W2Ni3Si (P63/mmc)

The starting structure is Materials Project mp-1219226.

VASP relaxed the atoms and the lattice in PBE, with PBE PAW potentials (Si, Ni_pv, W_sv), a 520 eV cutoff, Gaussian smearing of 0.1 eV and 7×7×4 k-points along the computed cell's own vectors. The spins are collinear and spin–orbit coupling is left out, so no moment has an orbital part. An atom's moment is the part within a sphere round it, so the atoms' moments needn't add up to the cell's.

Computing times, on virtual CPUs of a shared Intel Xeon server
Method | k-points | Work | Runs | Total CPU time
PBE (VASP) | 7×7×4 | 1 cell of 12 atoms, relaxed | 5 | 2.3 h
A total includes any relaxation, mostly from another method's geometry, and further runs for band edges, spin states, other properties or references, whose cells and meshes can differ.

The PBE formation energy is against the pure elements, each relaxed by the same method, and has no fitted corrections. In a test on known compounds, such values lay typically 0.05 eV per atom from measured enthalpies, and over 0.18 in one case of ten. It doesn't show whether the crystal is stable against other compounds.

The crystal is hexagonal (P63/mmc). Its 12-atom cell in POSCAR format:
W2Ni3Si
1.0
4.7458 0 0
-2.3729 4.11 0
0 0 7.5389
Si Ni W
2 6 4
Direct
0 0 0.5
0 0 0
0.1692 0.3385 0.25
0.6615 0.8308 0.25
0.1692 0.8308 0.25
0.8308 0.6615 0.75
0.3385 0.1692 0.75
0.8308 0.1692 0.75
0.6667 0.3333 0.436
0.3333 0.6667 0.564
0.3333 0.6667 0.936
0.6667 0.3333 0.064

Spin moments in μB, in the same order of atoms:
PBE: 0.00 0.00 0.00 0.00 0.00 0.00 0.00 0.00 0.00 0.00 0.00 0.00

Net spin moment of the 12-atom cell: PBE gives 0.00 μB
Formation energy: PBE gives −0.293 eV/atom
Volume: PBE gives 12.25 Å³ per atom

In PBE the state given has no atom with a moment of 0.1 μB or more, and no gap or one of under 0.1 eV. Its spins started with sizes of 1.5 μB on Ni. The crystal was first relaxed from a start with parallel spins, and two other patterns of signs were then tried at that geometry. Both ended with much the same moments as the first. An order that wasn't tried may lie lower. The relaxation kept the symmetry of the atoms and their starting spins. Any distortions of under 0.02 Å were then averaged out.